Relaxed structures: Ni3N

In Ni3N, every Ni atom was replaced by Fe or Cu. Each began in the structure of Ni3N, and the atoms and the lattice relaxed within its symmetry.

Ni3N (P6322), relaxed in AM05 (SIESTA):
{"group": "P6_322", "cell": {"a": 4.558, "c": 4.243}, "sites": [["N", "2c", "1/3", "2/3", 0.25], ["Ni", "6g", 0, 0.3285, 0]]}

Fe3N (P6322), spin-polarized, relaxed in r2SCAN (our DFT code):
{"group": "P6_322", "cell": {"a": 4.676, "c": 4.292}, "sites": [["Fe", "6g", 0, 0.3239, 0], ["N", "2c", "1/3", "2/3", 0.25]]}

Fe3N (P6322), spin-polarized, relaxed in PBEsol (our DFT code):
{"group": "P6_322", "cell": {"a": 4.566, "c": 4.258}, "sites": [["Fe", "6g", 0, 0.3263, 0], ["N", "2c", "1/3", "2/3", 0.25]]}

Cu3N (P6322), relaxed in AM05 (SIESTA):
{"group": "P6_322", "cell": {"a": 4.737, "c": 4.418}, "sites": [["Cu", "6g", 0, 0.3137, 0], ["N", "2c", "1/3", "2/3", 0.25]]}

Cu3N (P6322), held on the lattice of Ni3N, relaxed in r2SCAN (our DFT code):
{"group": "P6_322", "cell": {"a": 4.573, "c": 4.24}, "sites": [["Cu", "6g", 0, 0.3062, 0], ["N", "2c", "1/3", "2/3", 0.25]]}

Cu3N (P6322), held on the lattice of Ni3N, relaxed in PBEsol (our DFT code):
{"group": "P6_322", "cell": {"a": 4.546, "c": 4.24}, "sites": [["Cu", "6g", 0, 0.3077, 0], ["N", "2c", "1/3", "2/3", 0.25]]}

Cu3N (P6322), held on the lattice of Ni3N, relaxed in HSE06 (our DFT code):
{"group": "P6_322", "cell": {"a": 4.571, "c": 4.232}, "sites": [["Cu", "6g", 0, 0.3119, 0], ["N", "2c", "1/3", "2/3", 0.25]]}
